Relaxed structures: Cd5Hg3Se6Te2

One point defect at a time was put into Cd5Hg3Se6Te2: Se vacancy (site 1 of 6); Cd vacancy (site 4 of 5); Hg vacancy (next to 4 Se). The perfect cell has 32 atoms. Its lattice was held, and the atoms relaxed.

A neutral Se vacancy (site 1 of 6) in Cd5Hg3Se6Te2 (P1), 32-atom cell, relaxed in r2SCAN:
31
Lattice="0.0002 -8.867 -0.0009 9.6027 -2.2169 -0.0154 0.4874 -2.2156 11.4876" pbc="T T T"
Hg 1.108 -5.705 0.04
Se 1.395 -2.439 0.381
Hg 6.202 -4.589 1.546
Hg 6.175 -8.624 1.557
Se 7.861 -6.64 1.614
Se 7.537 -2.173 1.777
Cd 2.462 -2.131 2.761
Se 3.983 -8.819 3.186
Se 4.041 -4.31 3.215
Cd 2.712 -6.538 3.293
Cd 8.704 -11.093 4.148
Cd 8.631 -6.546 4.12
Se 0.463 -6.589 4.606
Se 0.557 -2.181 4.639
Cd 4.864 -8.843 5.72
Cd 4.866 -4.345 5.785
Te 6.543 -6.599 6.031
Te 6.593 -11.022 6.067
Cd 1.29 -6.588 7.159
Cd 1.396 -2.178 7.2
Se 2.834 -8.792 7.454
Se 2.843 -4.398 7.503
Hg 7.725 -6.71 8.597
Hg 7.567 -10.721 8.709
Se 9.017 -4.302 8.957
Se 9.26 -8.789 9.192
Cd 3.89 -8.703 9.876
Cd 3.736 -4.368 10.018
Te 5.526 -6.525 10.438
Te 5.376 -10.987 10.486
Hg 9.763 -5.026 11.35

A neutral Se vacancy (site 1 of 6) in Cd5Hg3Se6Te2 (P1), 32-atom cell, relaxed in PBEsol:
31
Lattice="0.0004 -8.7737 -0.0017 9.5373 -2.1939 -0.0094 0.4914 -2.1912 11.3898" pbc="T T T"
Se 1.393 -2.402 0.373
Hg 6.138 -8.571 1.522
Hg 6.202 -4.561 1.493
Se 7.861 -6.614 1.563
Se 7.495 -2.169 1.781
Cd 2.47 -2.133 2.745
Se 3.997 -8.758 3.177
Se 4.057 -4.283 3.17
Cd 2.743 -6.494 3.336
Cd 8.666 -10.992 4.134
Cd 8.594 -6.5 4.064
Se 0.48 -6.534 4.583
Se 0.573 -2.181 4.599
Cd 4.842 -8.766 5.705
Cd 4.838 -4.307 5.728
Te 6.511 -6.538 5.948
Te 6.565 -10.922 6.024
Cd 1.307 -6.533 7.112
Cd 1.414 -2.156 7.139
Se 2.835 -8.706 7.425
Se 2.846 -4.359 7.454
Hg 7.627 -6.615 8.509
Hg 7.51 -10.646 8.65
Se 8.952 -4.258 8.869
Se 9.169 -8.68 9.1
Cd 3.694 -8.579 9.935
Cd 3.762 -4.306 9.948
Te 5.484 -6.479 10.349
Te 5.316 -10.812 10.404
Hg 1.439 -7.571 11.291
Hg 9.69 -4.953 11.25

A neutral Cd vacancy (site 4 of 5) in Cd5Hg3Se6Te2 (P1), 32-atom cell, relaxed in r2SCAN:
31
Lattice="0.0002 -8.867 -0.0009 9.6027 -2.2169 -0.0154 0.4874 -2.2156 11.4876" pbc="T T T"
Hg 9.541 -11.082 0.06
Hg 9.454 -6.65 0.116
Se 1.457 -6.637 0.401
Se 1.458 -2.228 0.4
Hg 6.134 -8.753 1.591
Hg 6.179 -4.546 1.579
Se 7.579 -2.21 1.863
Se 7.675 -6.658 2.065
Cd 2.453 -6.651 2.935
Cd 2.468 -2.229 2.922
Se 3.968 -8.868 3.235
Se 3.988 -4.439 3.205
Cd 8.911 -11.074 4.252
Se 0.437 -6.522 4.625
Se 0.455 -2.319 4.615
Cd 4.946 -8.765 5.733
Cd 4.934 -4.541 5.721
Te 6.818 -6.645 5.798
Te 6.588 -11.086 6.008
Cd 1.438 -6.659 7.046
Cd 1.48 -2.206 7.025
Se 2.948 -8.85 7.504
Se 2.941 -4.446 7.5
Hg 7.644 -6.641 8.452
Hg 7.714 -11.087 8.583
Se 9.168 -8.849 9.002
Se 9.197 -4.444 8.962
Cd 3.836 -8.866 10.018
Cd 3.83 -4.45 10.013
Te 5.549 -11.089 10.446
Te 5.577 -6.654 10.416

A neutral Cd vacancy (site 4 of 5) in Cd5Hg3Se6Te2 (P1), 32-atom cell, relaxed in PBEsol:
31
Lattice="0.0004 -8.7737 -0.0017 9.5373 -2.1939 -0.0094 0.4914 -2.1912 11.3898" pbc="T T T"
Hg 9.39 -6.579 0.129
Hg 9.481 -2.194 0.059
Se 1.447 -6.566 0.402
Se 1.45 -2.206 0.402
Hg 6.096 -8.667 1.585
Hg 6.13 -4.499 1.564
Se 7.531 -2.19 1.854
Se 7.628 -6.587 2.083
Cd 2.427 -6.583 2.924
Cd 2.442 -2.203 2.914
Se 3.941 -8.774 3.212
Se 3.96 -4.393 3.181
Cd 8.851 -10.958 4.227
Se 0.406 -6.424 4.587
Se 0.425 -2.322 4.578
Cd 4.93 -8.656 5.684
Te 6.819 -6.574 5.709
Cd 4.915 -4.51 5.672
Te 6.546 -10.97 5.954
Cd 1.427 -6.59 6.985
Cd 1.479 -2.178 6.961
Se 2.939 -8.752 7.437
Se 2.931 -4.401 7.434
Hg 7.599 -6.571 8.367
Hg 7.662 -10.967 8.512
Se 9.107 -8.753 8.935
Se 9.138 -4.396 8.887
Cd 3.819 -8.77 9.935
Cd 3.816 -4.404 9.93
Te 5.554 -6.583 10.324
Te 5.52 -10.971 10.364

A neutral Hg vacancy (next to 4 Se) in Cd5Hg3Se6Te2 (P1), 32-atom cell, relaxed in r2SCAN:
31
Lattice="0.0002 -8.867 -0.0009 9.6027 -2.2169 -0.0154 0.4874 -2.2156 11.4876" pbc="T T T"
Hg 0.378 -8.855 0.133
Se 1.328 -6.459 0.353
Se 1.333 -2.381 0.354
Hg 6.208 -8.772 1.611
Hg 6.183 -4.537 1.602
Se 7.753 -6.645 1.684
Se 7.625 -2.218 1.749
Cd 2.513 -6.651 2.713
Cd 2.518 -2.214 2.718
Se 3.987 -8.864 3.191
Se 3.99 -4.432 3.206
Cd 8.698 -6.645 4.138
Cd 8.709 -11.085 4.16
Se 0.558 -6.647 4.597
Se 0.567 -2.214 4.604
Cd 4.852 -8.867 5.719
Cd 4.853 -4.435 5.734
Te 6.587 -11.082 6.081
Te 6.591 -6.65 6.078
Cd 1.372 -6.657 7.147
Cd 1.404 -2.209 7.152
Se 2.896 -8.862 7.519
Se 2.883 -4.436 7.515
Hg 7.758 -11 8.693
Hg 7.8 -6.752 8.676
Se 9.156 -4.432 9.042
Se 9.26 -8.88 9.137
Cd 3.761 -8.864 10.075
Cd 3.75 -4.446 10.06
Te 5.534 -6.644 10.433
Te 5.509 -11.09 10.457

A neutral Hg vacancy (next to 4 Se) in Cd5Hg3Se6Te2 (P1), 32-atom cell, relaxed in PBEsol:
31
Lattice="0.0004 -8.7737 -0.0017 9.5373 -2.1939 -0.0094 0.4914 -2.1912 11.3898" pbc="T T T"
Hg 0.321 -8.762 0.114
Se 1.303 -6.377 0.351
Se 1.312 -2.367 0.352
Hg 6.165 -8.672 1.59
Se 7.729 -6.574 1.648
Hg 6.137 -4.495 1.582
Se 7.574 -2.195 1.737
Cd 2.492 -6.585 2.688
Cd 2.502 -2.186 2.691
Se 3.972 -8.769 3.162
Se 3.97 -4.387 3.177
Cd 8.655 -10.968 4.131
Cd 8.634 -6.575 4.099
Se 0.56 -6.574 4.565
Se 0.57 -2.192 4.568
Cd 4.825 -8.774 5.673
Cd 4.829 -4.389 5.685
Te 6.551 -10.965 6.031
Te 6.555 -6.581 6.026
Cd 1.363 -6.586 7.1
Cd 1.41 -2.187 7.096
Se 2.888 -8.766 7.465
Se 2.877 -4.391 7.46
Hg 7.71 -10.877 8.613
Hg 7.745 -6.689 8.596
Se 9.095 -4.386 8.971
Se 9.214 -8.786 9.099
Cd 3.741 -8.773 10.007
Cd 3.734 -4.394 9.99
Te 5.507 -6.574 10.347
Te 5.484 -10.971 10.37
